Computed properties of Nb5Ir (C2/m)

Nb5Ir was built from Ta5Ir (C2/m) by replacing Ta by Nb.

The geometry is from r2SCAN (500 eV cutoff) under symmetry constraints. Values from the hybrid HSE06 and PBEsol follow a separate relaxation.

Computing times, on virtual CPUs of a shared AMD EPYC server
Method | k-points | One run
r2SCAN | 12×12×6 | 92 s on 1 CPU
PBEsol | 12×12×6 | 58 s on 1 CPU
HSE06 | 10×10×5 | 61 s on 6 CPUs
HISS | 10×10×5 | 51 s on 6 CPUs
One run is the wall time to compute the 6-atom cell from scratch, at fixed geometry with those k-points, plus any analysis of its bands, orbitals and charges, which differs between methods.

HSE06 tends to make a metal's bands too wide and its moments too large, so a GGA is often nearer to measurement. The density of states is a broadened average over interpolated bands, and can be 20% or more from the value at the Fermi level itself.

Property | Method and value
Formation energy (eV/atom) | r2SCAN gives −0.292, HSE06 gives −0.333, PBEsol gives −0.254
Volume per atom (Å³) | r2SCAN gives 17.27, HSE06 gives 17.06, PBEsol gives 16.86
Bulk modulus (GPa) | r2SCAN gives 210, PBEsol gives 217
Density of states at E_F (states/eV per atom) | r2SCAN gives 0.55, HSE06 gives 0.44, PBEsol gives 0.59
Shear modulus (GPa) | r2SCAN gives 76, PBEsol gives 80
Debye temperature from elasticity (K) | r2SCAN gives 347, PBEsol gives 354

It has no band gap in r2SCAN, and the states at the Fermi level are mainly Nb d. It has none in HSE06 or HISS either. The machine-learned potential PET-MAD-S 1.6 disagrees on the shear modulus, giving 47 GPa.

At 0 K, PBEsol finds no imaginary vibration at the zone centre, though the machine-learned potential PET-MAD-S 1.6 finds it unstable, with imaginary vibration in a supercell of 48 atoms (down to 38i cm⁻¹).

The crystal is monoclinic (C2/m). Its primitive cell in fractional coordinates:
a, b, c = 5.379, 5.379, 6.454 Å; α, β, γ = 107.65°, 107.65°, 35.82°
Nb 0 0 0
Nb 0.3375 0.3375 0.1698
Nb 0.6625 0.6625 0.8302
Nb 0.3325 0.3325 0.6646
Nb 0.6675 0.6675 0.3354
Ir 0 0 0.5